Relaxed structures: CsNaTlBi

One point defect at a time was put into CsNaTlBi: Na vacancy; Na interstitial; Tl interstitial. The perfect cell has 32 atoms. Its lattice was held, and the atoms relaxed.

CsNaTlBi (R3m), relaxed in r2SCAN:
{"group": "R3m", "cell": {"a": 5.312, "c": 20.701}, "sites": [["Bi", "3a", 0, 0, 0.2015], ["Cs", "3a", 0, 0, 0.0009], ["Na", "3a", 0, 0, 0.5217], ["Tl", "3a", 0, 0, 0.7914]]}

A neutral Na vacancy in CsNaTlBi (R3m), 32-atom cell, relaxed in r2SCAN:
{"group": "R3m", "cell": {"a": 10.625, "c": 41.401}, "sites": [["Bi", "3a", 0, 0, 0.1011], ["Bi", "3a", 0, 0, 0.6003], ["Bi", "9b", 0.1668, 0.3335, 0.9341], ["Bi", "9b", 0.1695, 0.3391, 0.4341], ["Cs", "3a", 0, 0, 0.0031], ["Cs", "3a", 0, 0, 0.4995], ["Cs", "9b", 0.0018, 0.5009, 0.0007], ["Cs", "9b", 0.0055, 0.5028, 0.4993], ["Na", "3a", 0, 0, 0.2603], ["Na", "9b", 0.0025, 0.5013, 0.7576], ["Na", "9b", 0.1668, 0.3335, 0.5948], ["Tl", "3a", 0, 0, 0.3977], ["Tl", "3a", 0, 0, 0.8964], ["Tl", "9b", 0, 0.5, 0.8956], ["Tl", "9b", 0.0271, 0.5135, 0.3979]]}

A neutral Na vacancy in CsNaTlBi (R3m), 32-atom cell, relaxed in PBEsol:
{"group": "R3m", "cell": {"a": 10.556, "c": 40.362}, "sites": [["Bi", "3a", 0, 0, 0.3985], ["Bi", "3a", 0, 0, 0.8996], ["Bi", "9b", 0.0003, 0.5002, 0.8991], ["Bi", "9b", 0.0084, 0.5042, 0.3992], ["Cs", "3a", 0, 0, 0.0006], ["Cs", "3a", 0, 0, 0.4969], ["Cs", "9b", 0.1676, 0.3352, 0.8326], ["Cs", "9b", 0.1694, 0.3388, 0.3338], ["Na", "3a", 0, 0, 0.2398], ["Na", "9b", 0.0002, 0.5001, 0.2384], ["Na", "9b", 0.1676, 0.3351, 0.0759], ["Tl", "3a", 0, 0, 0.1025], ["Tl", "3a", 0, 0, 0.6035], ["Tl", "9b", 0.0001, 0.5001, 0.6045], ["Tl", "9b", 0.1793, 0.3586, 0.4357]]}

A neutral Na interstitial in CsNaTlBi (R3m), 32-atom cell, relaxed in r2SCAN:
{"group": "R3m", "cell": {"a": 10.625, "c": 41.401}, "sites": [["Bi", "3a", 0, 0, 0.1099], ["Bi", "3a", 0, 0, 0.596], ["Bi", "9b", 0.1668, 0.3336, 0.4308], ["Bi", "9b", 0.1709, 0.3419, 0.9318], ["Cs", "3a", 0, 0, 0.4983], ["Cs", "3a", 0, 0, 0.9996], ["Cs", "9b", 0.0362, 0.5181, 0.4978], ["Cs", "9b", 0.1757, 0.3515, 0.3329], ["Na", "3a", 0, 0, 0.2027], ["Na", "3a", 0, 0, 0.2833], ["Na", "3a", 0, 0, 0.7523], ["Na", "9b", 0.0003, 0.5001, 0.2582], ["Na", "9b", 0.0007, 0.5003, 0.763], ["Tl", "3a", 0, 0, 0.3914], ["Tl", "3a", 0, 0, 0.8984], ["Tl", "9b", 0.0059, 0.503, 0.8932], ["Tl", "9b", 0.173, 0.346, 0.7299]]}

A neutral Na interstitial in CsNaTlBi (R3m), 32-atom cell, relaxed in PBEsol:
{"group": "R3m", "cell": {"a": 10.556, "c": 40.362}, "sites": [["Bi", "3a", 0, 0, 0.4039], ["Bi", "3a", 0, 0, 0.8897], ["Bi", "9b", 0.0002, 0.5001, 0.9027], ["Bi", "9b", 0.0112, 0.5056, 0.4021], ["Cs", "3a", 0, 0, 0.0001], ["Cs", "3a", 0, 0, 0.502], ["Cs", "9b", 0.0205, 0.5102, 0.0006], ["Cs", "9b", 0.1858, 0.3716, 0.8356], ["Na", "3a", 0, 0, 0.2492], ["Na", "3a", 0, 0, 0.7131], ["Na", "3a", 0, 0, 0.7971], ["Na", "9b", 0.0001, 0.5, 0.2361], ["Na", "9b", 0.0005, 0.5003, 0.7419], ["Tl", "3a", 0, 0, 0.1014], ["Tl", "3a", 0, 0, 0.6093], ["Tl", "9b", 0.0138, 0.5069, 0.6034], ["Tl", "9b", 0.1687, 0.3374, 0.4407]]}

A neutral Tl interstitial in CsNaTlBi (R3m), 32-atom cell, spin-polarized, relaxed in r2SCAN:
{"group": "R3m", "cell": {"a": 10.625, "c": 41.401}, "sites": [["Bi", "3a", 0, 0, 0.1075], ["Bi", "3a", 0, 0, 0.5945], ["Bi", "9b", 0.0014, 0.5007, 0.6017], ["Bi", "9b", 0.1674, 0.3348, 0.4317], ["Cs", "3a", 0, 0, 0.0013], ["Cs", "3a", 0, 0, 0.4992], ["Cs", "9b", 0.0477, 0.5239, 0.4997], ["Cs", "9b", 0.1721, 0.3441, 0.3324], ["Na", "3a", 0, 0, 0.2699], ["Na", "3a", 0, 0, 0.7532], ["Na", "9b", 0.0039, 0.5019, 0.2581], ["Na", "9b", 0.167, 0.334, 0.0982], ["Tl", "3a", 0, 0, 0.1859], ["Tl", "3a", 0, 0, 0.3926], ["Tl", "3a", 0, 0, 0.9001], ["Tl", "9b", 0.0207, 0.5103, 0.8946], ["Tl", "9b", 0.1704, 0.3407, 0.7304]]}

A neutral Tl interstitial in CsNaTlBi (R3m), 32-atom cell, spin-polarized, relaxed in PBEsol:
{"group": "R3m", "cell": {"a": 10.556, "c": 40.362}, "sites": [["Bi", "3a", 0, 0, 0.4059], ["Bi", "3a", 0, 0, 0.8926], ["Bi", "9b", 0.0013, 0.5007, 0.9018], ["Bi", "9b", 0.1667, 0.3335, 0.7319], ["Cs", "3a", 0, 0, 0.5013], ["Cs", "3a", 0, 0, 0.9985], ["Cs", "9b", 0.0154, 0.5077, 0.0008], ["Cs", "9b", 0.1898, 0.3795, 0.8338], ["Na", "3a", 0, 0, 0.2478], ["Na", "3a", 0, 0, 0.7245], ["Na", "9b", 0.0013, 0.5007, 0.2348], ["Na", "9b", 0.1687, 0.3374, 0.0767], ["Tl", "3a", 0, 0, 0.0999], ["Tl", "3a", 0, 0, 0.6082], ["Tl", "3a", 0, 0, 0.8119], ["Tl", "9b", 0.0089, 0.5045, 0.6029], ["Tl", "9b", 0.1791, 0.3581, 0.4386]]}
